Relaxed structures: BiSb5Te9

Sheets with different numbers of (001) layers were taken from layered BiSb5Te9, stacked as in the bulk. Indices refer to the conventional cell of the ordered crystal (Cm). On the hexagonal axes of the simpler crystal in which Sb and Bi aren't told apart, (001) is of the type {0001}. Each sheet stands free in vacuum, and its atoms and in-plane lattice relaxed.

BiSb5Te9 (Cm), relaxed in r2SCAN+D3(BJ) (VASP):
{"group": "Cm", "cell": {"a": 22.351, "b": 4.296, "c": 10.642, "beta": 103.54}, "sites": [["Bi", "2a", 0.2009, 0, 0.8067], ["Sb", "2a", 0.033, 0.5, 0.8092], ["Sb", "2a", 0.1323, 0, 0.1946], ["Sb", "2a", 0.2988, 0.5, 0.1887], ["Sb", "2a", 0.3683, 0.5, 0.8092], ["Sb", "2a", 0.4665, 0, 0.1923], ["Te", "2a", 0.0003, 0, 0.0019], ["Te", "2a", 0.0675, 0, 0.643], ["Te", "2a", 0.0955, 0.5, 0.3583], ["Te", "2a", 0.1658, 0.5, 0.0035], ["Te", "2a", 0.2414, 0.5, 0.6393], ["Te", "2a", 0.2623, 0, 0.353], ["Te", "2a", 0.3346, 0, 0.0007], ["Te", "2a", 0.4052, 0, 0.6458], ["Te", "2a", 0.4276, 0.5, 0.3536]]}

A sheet of BiSb5Te9 (Cm), 1 layer, relaxed in r2SCAN+D3(BJ) (VASP):
15
Lattice="11.3345 -0.0013 0 -0.8058 4.1985 0 0 0 20.4614" pbc="T T F"
Te 4.864 0.934 6.538
Te 0.814 2.333 6.516
Te 8.1 3.731 6.541
Sb 2.424 0.465 8.205
Sb 9.734 1.868 8.224
Sb 5.672 3.265 8.237
Te 0.003 0.001 10.206
Te 7.303 1.402 10.207
Te 3.225 2.796 10.191
Bi 4.862 0.933 12.245
Sb 0.784 2.327 12.212
Sb 8.104 3.732 12.206
Te 2.336 0.448 13.939
Te 9.716 1.865 13.894
Te 5.76 3.282 13.979

A sheet of BiSb5Te9 (Cm), 2 layers, relaxed in r2SCAN+D3(BJ) (VASP):
30
Lattice="11.3522 -0.0024 0 -0.8074 4.2072 0 0 0 30.5021" pbc="T T F"
Te 0.817 2.338 6.338
Te 4.876 0.936 6.366
Te 8.116 3.739 6.368
Sb 2.425 0.465 8.021
Sb 9.747 1.871 8.042
Sb 5.678 3.271 8.06
Te 0.008 0.002 10.026
Te 7.324 1.406 10.025
Te 3.23 2.801 10.004
Bi 4.87 0.935 12.045
Sb 0.784 2.332 12.02
Sb 8.121 3.74 12.016
Te 2.352 0.451 13.748
Te 9.734 1.868 13.713
Te 5.763 3.287 13.785
Te 3.27 2.809 16.731
Te 0.009 0.002 16.773
Te 7.336 1.408 16.779
Sb 4.883 0.937 18.431
Sb 0.853 2.345 18.452
Sb 8.137 3.743 18.484
Te 2.455 0.471 20.423
Te 9.772 1.875 20.437
Te 5.677 3.271 20.415
Sb 0.031 0.006 22.432
Sb 3.241 2.803 22.432
Bi 7.328 1.406 22.465
Te 0.834 2.341 24.114
Te 4.791 0.919 24.151
Te 8.223 3.759 24.195
